Relaxed structures: Al2O3

Films of Al2O3 with (0001) faces were cut to different thicknesses. Each has the bulk's composition, and bare surfaces. The in-plane lattice was held at the bulk's, and all atoms relaxed.

The (0001) surface of Al2O3 (R-3c), 8.8 Å film, relaxed in PBE (VASP):
20
Lattice="4.808 0 0 -2.404 4.1638 0 0 0 21.2662" pbc="T T F"
Al 0 2.776 7.255
O 3.217 0.107 7.354
O 0.888 1.324 7.354
O 3.107 2.733 7.354
Al 0 0 8.222
Al 2.404 1.388 8.51
O -0.74 1.302 9.521
O 1.646 2.872 9.521
O -0.906 4.153 9.521
Al 0 2.776 10.427
Al 0 0 10.839
O 0.74 1.474 11.745
O -1.498 2.786 11.745
O 0.758 4.068 11.745
Al 2.404 1.388 12.757
Al 0 2.776 13.044
O 1.701 0.043 13.912
O 3.92 1.452 13.912
O 1.591 2.669 13.912
Al 0 0 14.011
